Monoclinic CoWO3F from first principles

The starting structure is that of FeTeO3F (P21/c), with Fe replaced by Co, and Te replaced by W.

Method
VASP relaxed the atoms and the lattice in PBE+U, with PBE PAW potentials (O, F, Co, W_sv), a 520 eV cutoff, Gaussian smearing of 0.05 eV, U = 3.32 eV on Co d, U = 6.2 eV on W d and 5×5×2 k-points along the computed cell's own vectors. r2SCAN was run once at that geometry, with no U, from the same starting spins. The spins are collinear and spin–orbit coupling is left out, so no moment has an orbital part. An atom's moment is the part within a sphere round it, so the atoms' moments needn't add up to the cell's. In a test, such moments on V to Ni lay typically 0.2 to 0.4 μB from measured ordered moments. In a test, a search of spin orders like the one below ended with antiparallel spins for three in four known antiferromagnets, and with parallel ones for seven in eight ferromagnets.

Computing times, on virtual CPUs of a shared Intel Xeon server
Method | k-points | Work | Runs | Total CPU time
PBE+U (VASP) | 5×5×2 | 1 cell of 24 atoms, relaxed | 9 | 40 h
r2SCAN (VASP) | 5×5×2 | 1 cell of 24 atoms, fixed geometry | 1 | 14 h
A total includes any relaxation, mostly from another method's geometry, and further runs for band edges, spin states, other properties or references, whose cells and meshes can differ.

The PBE+U formation energy is against the pure elements, each relaxed by the same method but with no U on Co or W. It includes the fitted corrections of Wang et al. (2021) that the Materials Project uses: −0.687 eV for each O, −0.462 eV for each F, −1.638 eV for each Co and −4.438 eV for each W. In a test on known compounds, such values lay typically 0.05 eV per atom from measured enthalpies, and over 0.18 in one case of ten. It doesn't show whether the crystal is stable against other compounds.

Structure
The crystal is monoclinic (P21/c). Its 24-atom cell in JSON:
{"lattice_angstrom": [[4.619, 0.0, -0.1611], [0.0, 5.035, 0.0], [-3.5384, 0.0, 12.1061]], "species": ["O", "O", "O", "O", "O", "O", "O", "O", "O", "O", "O", "O", "F", "F", "F", "F", "Co", "Co", "Co", "Co", "W", "W", "W", "W"], "fractional": [[0.4326, 0.9221, 0.1992], [0.82, 0.401, 0.5669], [0.037, 0.4308, 0.8082], [0.5674, 0.0779, 0.8008], [0.18, 0.599, 0.4331], [0.5674, 0.4221, 0.3008], [0.963, 0.9308, 0.6918], [0.4326, 0.5779, 0.6992], [0.82, 0.099, 0.0669], [0.18, 0.901, 0.9331], [0.963, 0.5692, 0.1918], [0.037, 0.0692, 0.3082], [0.6772, 0.9108, 0.4356], [0.3228, 0.0892, 0.5644], [0.6772, 0.5892, 0.9356], [0.3228, 0.4108, 0.0644], [0.931, 0.2633, 0.4329], [0.069, 0.7367, 0.5671], [0.069, 0.7633, 0.0671], [0.931, 0.2367, 0.9329], [0.7015, 0.2667, 0.6859], [0.7015, 0.2333, 0.1859], [0.2985, 0.7667, 0.8141], [0.2985, 0.7333, 0.3141]]}

Spin moments in μB, in the same order of atoms:
PBE+U: −0.02 0.08 −0.05 −0.02 0.08 0.02 0.05 0.02 −0.08 −0.08 −0.05 0.05 0.03 0.03 −0.03 −0.03 2.72 2.72 −2.72 −2.72 −0.79 0.79 0.79 −0.79
r2SCAN: −0.03 0.10 −0.05 −0.03 0.10 0.03 0.05 0.03 −0.10 −0.10 −0.05 0.05 0.04 0.04 −0.04 −0.04 2.63 2.63 −2.63 −2.63 −0.51 0.51 0.51 −0.51

Results
Property | Method and value
Net spin moment of the 24-atom cell | PBE+U gives 0.00 μB, r2SCAN gives 0.00 μB
Formation energy | PBE+U gives −2.005 eV/atom
Volume | PBE+U gives 11.61 Å³ per atom

In PBE+U the state given has antiparallel spins that cancel, and a gap at the computed k-points. Its spins started with sizes of 4 μB on Co and 0.6 μB on W. The crystal was first relaxed from a start with parallel spins, and two other patterns of signs were then tried at that geometry. The lower lay 17 meV per atom of Co or W below the first state, so it was relaxed in its turn and is the one given. The first had parallel spins, with a net moment of 16.00 μB for this cell. An order that wasn't tried may lie lower. The relaxation kept the symmetry of the atoms and their starting spins. Any distortions of under 0.02 Å were then averaged out.